Crystal record: C4N5Se3 (P-1)

This crystal was built from C4N5S3 (P-1) by replacing S by Se.

Method
Structure relaxed by r2SCAN+D3(BJ) in our DFT code. Relaxed separately: the hybrid HSE06+D3(BJ) (our DFT code) and optPBE-vdW (VASP).

Computing times, on virtual CPUs of a shared AMD EPYC server
Method | k-points | One run
r2SCAN+D3(BJ) (our DFT code) | 8×4×4 | 2.3 min on 2 CPUs
optPBE-vdW (VASP) | 8×4×4 | not given
r2SCAN+D3(BJ)-ATM+SOC (our DFT code) | 8×4×4 | 2.1 min on 8 CPUs
HSE06+D3(BJ) (our DFT code) | 8×4×4 | 1.9 min on 12 CPUs
One run is the wall time to compute the 24-atom cell from scratch, at fixed geometry with those k-points, plus any analysis of its bands, orbitals and charges, which differs between methods.

The formation energy's elemental references include diamond-cubic C. HSE06+D3(BJ) (our DFT code): In tests on layered crystals, this functional made a layer's own lattice about 1% too small, and put the layers about 3% too close. HSE06+D3(BJ) tends to make a metal's bands too wide and its moments too large, so a GGA is often nearer to measurement. optPBE-vdW is a nonlocal van der Waals functional whose exchange was fitted to molecular dimers. The density of states is a broadened average over interpolated bands, and can be 20% or more from the value at the Fermi level itself.

Structure
data_C4N5Se3
_symmetry_space_group_name_H-M 'P-1'
_symmetry_Int_Tables_number 2
_cell_length_a 4.269
_cell_length_b 8.585
_cell_length_c 10.142
_cell_angle_alpha 70.83
_cell_angle_beta 89.38
_cell_angle_gamma 85.54
loop_
_atom_site_label
_atom_site_fract_x
_atom_site_fract_y
_atom_site_fract_z
C1 0.681 0.3303 0.1995
C2 0.4128 0.136 0.1545
C3 0.5357 0.0148 0.2854
C4 0.7964 0.2118 0.3292
N1 0.491 0.2948 0.1137
N2 0.7272 0.0564 0.3717
N3 0.0502 0.5011 0.3163
N4 0.2257 0.0812 0.0788
N5 0.549 0.138 0.686
Se1 0.1751 0.458 0.8399
Se2 0.0509 0.2957 0.436
Se3 0.2045 0.8639 0.172

Stability
In r2SCAN+D3(BJ) it is unstable against its elements.

Properties
Method | Formation energy (eV/atom) | Volume per atom (Å³) | Density of states within 0.4 eV of E_F (states/eV per atom)
r2SCAN+D3(BJ) | 0.464 | 14.58 | 0.19
HSE06+D3(BJ) | 0.539 | 14.35 | 0.16
optPBE-vdW | 0.439 | 15.46 | 0.20

It has no band gap in r2SCAN+D3(BJ), and the states at the Fermi level are mainly N p and Se p. It has none in HSE06+D3(BJ) either.